Li2Ni3AlO6 (C2)

The starting structure is Materials Project mp-1302787.

VASP relaxed the atoms and the lattice in PBE+U, with PBE PAW potentials (Li_sv, O, Al, Ni_pv), a 520 eV cutoff, Gaussian smearing of 0.05 eV, U = 6.2 eV on Ni d and 5×5×3 k-points along the computed cell's own vectors. r2SCAN was run once at that geometry, with no U, from the same starting spins. The spins are collinear and spin–orbit coupling is left out, so no moment has an orbital part. An atom's moment is the part within a sphere round it, so the atoms' moments needn't add up to the cell's. In a test, such moments on V to Ni lay typically 0.2 to 0.4 μB from measured ordered moments. In a test, a search of spin orders like the one below ended with antiparallel spins for three in four known antiferromagnets, and with parallel ones for seven in eight ferromagnets.

Computing times, on virtual CPUs of a shared Intel Xeon server
Method | k-points | Work | Runs | Total CPU time
PBE+U (VASP) | 5×5×3 | 1 cell of 24 atoms, relaxed | 14 | 7.7 h
r2SCAN (VASP) | 5×5×3 | 1 cell of 24 atoms, fixed geometry | 1 | 74 min
A total includes any relaxation, mostly from another method's geometry, and further runs for band edges, spin states, other properties or references, whose cells and meshes can differ.

In a metal, r2SCAN tends to overstate moments. The PBE+U formation energy is against the pure elements, each relaxed by the same method but with no U on Ni. It includes the fitted corrections of Wang et al. (2021) that the Materials Project uses: −0.687 eV for each O and −2.541 eV for each Ni. In a test on known compounds, such values lay typically 0.05 eV per atom from measured enthalpies, and over 0.18 in one case of ten. It doesn't show whether the crystal is stable against other compounds.

The crystal is monoclinic (C2). Its 24-atom cell in extended XYZ format, in Å:
24
Lattice="2.5347 -4.3474 -0.0249 2.5347 4.3474 -0.0249 -1.5291 0 9.5795" pbc="T T T"
Li 2.642 -1.419 7.112
Li 0.898 -1.419 2.418
Li 2.645 1.383 7.115
Li 0.895 1.383 2.415
O 1.908 2.984 8.5
O 2.733 -1.429 3.658
O 0.807 -1.429 5.872
O 1.632 2.984 1.03
O 1.743 -0.094 8.397
O -0.004 -0.079 3.659
O 3.544 -0.079 5.871
O 1.798 -0.094 1.133
O 1.747 -2.888 8.468
O 2.582 1.506 3.636
O 0.958 1.506 5.894
O 1.794 -2.888 1.061
Al 2.535 -1.435 -0.025
Al 1.77 2.879 4.765
Ni 1.77 0.001 4.765
Ni 2.535 -4.334 -0.025
Ni 2.535 1.447 -0.025
Ni 1.77 -2.883 4.765
Ni 0.116 0.024 7.153
Ni 3.425 0.024 2.377

Spin moments in μB, in the same order of atoms:
PBE+U: 0.00 0.00 0.00 0.00 −0.03 0.00 0.00 −0.03 0.04 −0.01 −0.01 0.04 −0.03 0.03 0.03 −0.03 0.00 0.01 1.68 1.38 1.74 1.68 1.74 1.74
r2SCAN: 0.00 0.00 0.00 0.00 0.07 0.08 0.08 0.07 0.12 0.07 0.07 0.12 0.06 0.12 0.12 0.06 0.00 0.00 1.47 1.04 1.58 1.49 1.58 1.58

Net spin moment of the 24-atom cell: PBE+U gives 10.00 μB, r2SCAN gives 10.00 μB
Formation energy: PBE+U gives −1.936 eV/atom
Volume: PBE+U gives 8.78 Å³ per atom

In PBE+U the state given has parallel spins, and no gap or one of under 0.1 eV. Its spins started with sizes of 3 μB on Ni. The crystal was first relaxed from a start with parallel spins, and two other patterns of signs were then tried at that geometry. The first state is the one given. The nearest other had antiparallel spins that don't cancel, with a net moment of 2.00 μB for this cell, and lay 6 meV per atom of Ni above it. So small a difference leaves the true order open. The relaxation kept the symmetry of the atoms and their starting spins. Any distortions of under 0.02 Å were then averaged out.